Relaxed structures: ZnSiAs2

One point defect at a time was put into strained ZnSiAs2: Si vacancy; Zn-on-Si antisite. The perfect cell has 32 atoms. Its lattice was held, and the atoms relaxed.

ZnSiAs2 (I-42d), under -1% of biaxial strain in the (001) plane (on the ordered crystal's own axes), relaxed in PBEsol (VASP):
{"group": "I-42d", "cell": {"a": 5.538, "c": 11.038}, "sites": [["As", "8d", 0.2401, 0.25, 0.625], ["Si", "4b", 0, 0, 0.5], ["Zn", "4a", 0, 0, 0]]}

A neutral Si vacancy in ZnSiAs2 (I-42d), under -1% of biaxial strain in the (001) plane (on the ordered crystal's own axes), 32-atom cell, relaxed in PBEsol (VASP):
{"group": "I-4", "cell": {"a": 7.832, "c": 22.076}, "sites": [["As", "8g", 0.004, 0.7897, 0.0561], ["As", "8g", 0.004, 0.2556, 0.3143], ["As", "8g", 0.005, 0.7511, 0.5615], ["As", "8g", 0.0053, 0.2538, 0.8128], ["Si", "2b", 0, 0, 0.5], ["Si", "2c", 0, 0.5, 0.25], ["Si", "2d", 0, 0.5, 0.75], ["Si", "8g", 0.2401, 0.7519, 0.1217], ["Zn", "4e", 0, 0, 0.2511], ["Zn", "4f", 0, 0.5, 0.0065], ["Zn", "8g", 0.2427, 0.2483, 0.1222]]}

A neutral Zn-on-Si antisite in ZnSiAs2 (I-42d), under -1% of biaxial strain in the (001) plane (on the ordered crystal's own axes), 32-atom cell, relaxed in PBEsol (VASP):
{"group": "I-4", "cell": {"a": 7.832, "c": 22.076}, "sites": [["As", "8g", 0.0031, 0.7531, 0.0653], ["As", "8g", 0.0046, 0.249, 0.3097], ["As", "8g", 0.0051, 0.2578, 0.8143], ["As", "8g", 0.0055, 0.7541, 0.5621], ["Si", "2b", 0, 0, 0.5], ["Si", "2c", 0, 0.5, 0.25], ["Si", "2d", 0, 0.5, 0.75], ["Si", "8g", 0.2447, 0.2514, 0.3749], ["Zn", "2a", 0, 0, 0], ["Zn", "4e", 0, 0, 0.2453], ["Zn", "4f", 0, 0.5, 0.0017], ["Zn", "8g", 0.2447, 0.7513, 0.3744]]}
